Relaxed structures: InSb

One point defect at a time was put into InSb: Sb-on-In antisite (site 1 of 2); Sb vacancy (next to 6 In). The perfect cell has 24 atoms. Its lattice was held, and the atoms relaxed.

InSb (Cmcm), relaxed in PBE:
{"group": "Cmcm", "cell": {"a": 6.101, "b": 6.255, "c": 18.453}, "sites": [["In", "4c", 0, 0.0672, 0.25], ["In", "8f", 0, 0.4457, 0.0903], ["Sb", "4c", 0, 0.4371, 0.75], ["Sb", "8f", 0, 0.0529, 0.5764]]}

A neutral Sb-on-In antisite (site 1 of 2) in InSb (Cmcm), 24-atom cell, relaxed in PBE:
24
Lattice="6.1009 0 0 0 -6.2549 0 -3.0505 3.1274 -18.4534" pbc="T T T"
Sb 3.05 -2.993 -17.117
Sb 0 0.132 -17
In 0 -2.955 -16.891
In 3.05 0.153 -16.887
Sb 0 -3.222 -13.84
In 3.05 -3.201 -13.84
Sb 3.05 -0.086 -13.84
Sb 0 0.102 -13.84
In 0 -2.955 -10.789
In 3.05 0.153 -10.793
Sb 0 0.132 -10.68
Sb 3.05 -2.993 -10.564
Sb 3.05 -3.519 -7.734
Sb 0 -0.305 -7.743
In 0 -3.439 -7.553
In 3.05 -0.426 -7.523
In 0 0.479 -4.702
Sb 0 -2.688 -4.616
Sb 3.05 0.439 -4.611
In 3.05 -2.648 -4.525
In 0 -3.553 -1.703
In 3.05 -0.311 -1.674
Sb 3.05 -3.433 -1.484
Sb 0 -0.392 -1.493

A neutral Sb vacancy (next to 6 In) in InSb (Cmcm), 24-atom cell, relaxed in PBE:
23
Lattice="6.1009 0 0 0 -6.2549 0 -3.0505 3.1274 -18.4534" pbc="T T T"
Sb 3.133 -2.895 -16.985
Sb 0.089 0.26 -16.971
In 3.148 0.245 -16.732
In 0.078 -2.898 -16.592
In 2.003 -3.65 -13.825
In -0.375 -1.499 -13.825
Sb 2.818 -0.478 -13.824
In 0.077 -2.895 -11.057
In 3.147 0.248 -10.917
Sb 3.131 -2.893 -10.663
Sb 0.089 0.263 -10.677
Sb 3.096 -3.295 -7.807
Sb 0.028 -0.125 -7.837
In 0.043 -3.265 -7.58
In 3.081 -0.157 -7.57
Sb 0.08 -2.591 -4.589
In 3.132 -2.568 -4.61
Sb 3.131 0.536 -4.607
In 0.081 0.561 -4.586
In 0.031 -3.281 -1.626
In 3.094 -0.134 -1.615
Sb 3.079 -3.249 -1.357
Sb 0.046 -0.164 -1.388
